Relaxed structures: Ag3In3Bi2

Hydrostatic pressure was applied to Ag3In3Bi2. The atoms and the lattice relaxed at each pressure.

Ag3In3Bi2 (Pm), at 1.5 GPa, relaxed in r2SCAN (VASP):
{"group": "Pm", "cell": {"a": 5.727, "b": 4.585, "c": 7.38, "beta": 98.28}, "sites": [["Ag", "1a", 0.1182, 0, 0.7976], ["Ag", "1b", 0.2526, 0.5, 0.0249], ["Ag", "1b", 0.8359, 0.5, 0.7209], ["Bi", "1a", 0.621, 0, 0.9286], ["Bi", "1b", 0.3242, 0.5, 0.5946], ["In", "1a", 0.2488, 0, 0.2654], ["In", "1a", 0.7643, 0, 0.4643], ["In", "1b", 0.835, 0.5, 0.2037]]}

Ag3In3Bi2 (Pm), at 1.5 GPa, relaxed in PBEsol (VASP):
{"group": "Pm", "cell": {"a": 5.618, "b": 4.617, "c": 7.201, "beta": 98.89}, "sites": [["Ag", "1a", 0.1239, 0, 0.8003], ["Ag", "1b", 0.2593, 0.5, 0.0261], ["Ag", "1b", 0.8413, 0.5, 0.7268], ["Bi", "1a", 0.6299, 0, 0.925], ["Bi", "1b", 0.3223, 0.5, 0.5889], ["In", "1a", 0.2408, 0, 0.2562], ["In", "1a", 0.7611, 0, 0.4693], ["In", "1b", 0.8214, 0.5, 0.2074]]}

Ag3In3Bi2 (Pm), at 3 GPa, relaxed in r2SCAN (VASP):
{"group": "Pm", "cell": {"a": 5.678, "b": 4.576, "c": 7.283, "beta": 98.13}, "sites": [["Ag", "1a", 0.1191, 0, 0.7995], ["Ag", "1b", 0.2562, 0.5, 0.0276], ["Ag", "1b", 0.8385, 0.5, 0.7204], ["Bi", "1a", 0.6218, 0, 0.9277], ["Bi", "1b", 0.3262, 0.5, 0.5914], ["In", "1a", 0.2451, 0, 0.266], ["In", "1a", 0.7627, 0, 0.4642], ["In", "1b", 0.8304, 0.5, 0.2032]]}

Ag3In3Bi2 (Pm), at 3 GPa, relaxed in PBEsol (VASP):
{"group": "Pm", "cell": {"a": 5.586, "b": 4.611, "c": 7.09, "beta": 98.64}, "sites": [["Ag", "1a", 0.1243, 0, 0.8005], ["Ag", "1b", 0.2617, 0.5, 0.0282], ["Ag", "1b", 0.8435, 0.5, 0.7264], ["Bi", "1a", 0.6295, 0, 0.9256], ["Bi", "1b", 0.3253, 0.5, 0.586], ["In", "1a", 0.2376, 0, 0.2574], ["In", "1a", 0.7588, 0, 0.4685], ["In", "1b", 0.8192, 0.5, 0.2073]]}

Ag3In3Bi2 (Pm), at 4.5 GPa, relaxed in r2SCAN (VASP):
{"group": "Pm", "cell": {"a": 5.644, "b": 4.57, "c": 7.183, "beta": 98.0}, "sites": [["Ag", "1a", 0.1199, 0, 0.8], ["Ag", "1b", 0.2591, 0.5, 0.0291], ["Ag", "1b", 0.8406, 0.5, 0.7202], ["Bi", "1a", 0.6225, 0, 0.9281], ["Bi", "1b", 0.328, 0.5, 0.5888], ["In", "1a", 0.2416, 0, 0.2662], ["In", "1a", 0.7598, 0, 0.464], ["In", "1b", 0.8286, 0.5, 0.2036]]}

Ag3In3Bi2 (Pm), at 4.5 GPa, relaxed in PBEsol (VASP):
{"group": "Pm", "cell": {"a": 5.568, "b": 4.62, "c": 6.945, "beta": 98.23}, "sites": [["Ag", "1a", 0.1243, 0, 0.8011], ["Ag", "1b", 0.2641, 0.5, 0.0306], ["Ag", "1b", 0.8469, 0.5, 0.7257], ["Bi", "1a", 0.6284, 0, 0.9263], ["Bi", "1b", 0.3295, 0.5, 0.5829], ["In", "1a", 0.2332, 0, 0.2596], ["In", "1a", 0.7559, 0, 0.4673], ["In", "1b", 0.8178, 0.5, 0.2066]]}

Ag3In3Bi2 (Pm), at 6 GPa, relaxed in r2SCAN (VASP):
{"group": "Pm", "cell": {"a": 5.624, "b": 4.579, "c": 7.048, "beta": 97.75}, "sites": [["Ag", "1a", 0.1198, 0, 0.8014], ["Ag", "1b", 0.262, 0.5, 0.0313], ["Ag", "1b", 0.8441, 0.5, 0.7198], ["Bi", "1a", 0.6217, 0, 0.9277], ["Bi", "1b", 0.3317, 0.5, 0.5862], ["In", "1a", 0.2374, 0, 0.2673], ["In", "1a", 0.7567, 0, 0.4633], ["In", "1b", 0.8266, 0.5, 0.203]]}

Ag3In3Bi2 (Pm), at 6 GPa, relaxed in PBEsol (VASP):
{"group": "Pm", "cell": {"a": 5.545, "b": 4.623, "c": 6.837, "beta": 97.95}, "sites": [["Ag", "1a", 0.1249, 0, 0.8006], ["Ag", "1b", 0.2664, 0.5, 0.0321], ["Ag", "1b", 0.8491, 0.5, 0.7254], ["Bi", "1a", 0.6283, 0, 0.9271], ["Bi", "1b", 0.3324, 0.5, 0.5808], ["In", "1a", 0.2292, 0, 0.2609], ["In", "1a", 0.7526, 0, 0.4663], ["In", "1b", 0.8171, 0.5, 0.2067]]}
